Relaxed structures: InGa2Al2As5

In InGa2Al2As5, one As atom in 20 (next to 4 Al) was replaced by S, Ge or Sn. All runs used one cell of 40 atoms, in which the atoms and the lattice relaxed.

InGa2Al2As5 (R3m), relaxed in PBEsol:
{"group": "R3m", "cell": {"a": 4.068, "c": 49.813}, "sites": [["Al", "3a", 0, 0, 0.5993], ["Al", "3a", 0, 0, 0.9979], ["As", "3a", 0, 0, 0.1515], ["As", "3a", 0, 0, 0.3469], ["As", "3a", 0, 0, 0.5499], ["As", "3a", 0, 0, 0.7535], ["As", "3a", 0, 0, 0.9484], ["Ga", "3a", 0, 0, 0.2007], ["Ga", "3a", 0, 0, 0.8024], ["In", "3a", 0, 0, 0.3996]]}

S substituting for As (next to 4 Al) in InGa2Al2As5 (R3m), 1 in 20, relaxed in PBEsol:
{"group": "R3m", "cell": {"a": 8.16, "c": 49.423}, "sites": [["Al", "3a", 0, 0, 0.5985], ["Al", "3a", 0, 0, 0.9972], ["Al", "9b", 0.0021, 0.5011, 0.9981], ["Al", "9b", 0.1678, 0.3357, 0.9327], ["As", "3a", 0, 0, 0.1524], ["As", "3a", 0, 0, 0.3471], ["As", "3a", 0, 0, 0.5493], ["As", "3a", 0, 0, 0.7525], ["As", "9b", 0.0013, 0.5006, 0.7537], ["As", "9b", 0.0038, 0.5019, 0.5501], ["As", "9b", 0.1671, 0.3343, 0.4844], ["As", "9b", 0.1674, 0.3348, 0.6792], ["As", "9b", 0.1678, 0.3356, 0.2818], ["Ga", "3a", 0, 0, 0.2023], ["Ga", "3a", 0, 0, 0.8022], ["Ga", "9b", 0.0004, 0.5002, 0.2006], ["Ga", "9b", 0.0012, 0.5006, 0.8032], ["In", "3a", 0, 0, 0.4004], ["In", "9b", 0.1678, 0.3356, 0.7327], ["S", "3a", 0, 0, 0.9482]]}

Ge substituting for As (next to 4 Al) in InGa2Al2As5 (R3m), 1 in 20, relaxed in PBEsol:
{"group": "R3m", "cell": {"a": 8.118, "c": 50.077}, "sites": [["Al", "3a", 0, 0, 0.5996], ["Al", "3a", 0, 0, 0.9973], ["Al", "9b", 0.0039, 0.502, 0.5993], ["Al", "9b", 0.1673, 0.3347, 0.3308], ["As", "3a", 0, 0, 0.1511], ["As", "3a", 0, 0, 0.3464], ["As", "3a", 0, 0, 0.5503], ["As", "3a", 0, 0, 0.7544], ["As", "9b", 0, 0.5, 0.3471], ["As", "9b", 0.0007, 0.5004, 0.1519], ["As", "9b", 0.0013, 0.5006, 0.9483], ["As", "9b", 0.167, 0.3339, 0.0869], ["As", "9b", 0.1678, 0.3357, 0.8833], ["Ga", "3a", 0, 0, 0.2001], ["Ga", "3a", 0, 0, 0.8031], ["Ga", "9b", 0.1668, 0.3337, 0.5344], ["Ga", "9b", 0.1671, 0.3342, 0.1357], ["Ge", "3a", 0, 0, 0.9486], ["In", "3a", 0, 0, 0.3986], ["In", "9b", 0.0019, 0.501, 0.3992]]}

Sn substituting for As (next to 4 Al) in InGa2Al2As5 (R3m), 1 in 20, spin-polarized, relaxed in PBEsol:
{"group": "R3m", "cell": {"a": 8.152, "c": 50.299}, "sites": [["Al", "3a", 0, 0, 0.401], ["Al", "3a", 0, 0, 0.9991], ["Al", "9b", 0.0006, 0.5003, 0.0019], ["Al", "9b", 0.0141, 0.5071, 0.4023], ["As", "3a", 0, 0, 0.2448], ["As", "3a", 0, 0, 0.4499], ["As", "3a", 0, 0, 0.6534], ["As", "3a", 0, 0, 0.8503], ["As", "9b", 0.0011, 0.5005, 0.0513], ["As", "9b", 0.0016, 0.5008, 0.2467], ["As", "9b", 0.0053, 0.5026, 0.4511], ["As", "9b", 0.1674, 0.3348, 0.1816], ["As", "9b", 0.1685, 0.337, 0.9852], ["Ga", "3a", 0, 0, 0.1965], ["Ga", "3a", 0, 0, 0.8019], ["Ga", "9b", 0.0022, 0.5011, 0.1981], ["Ga", "9b", 0.1671, 0.3342, 0.1327], ["In", "3a", 0, 0, 0.6011], ["In", "9b", 0.1688, 0.3375, 0.9331], ["Sn", "3a", 0, 0, 0.0507]]}
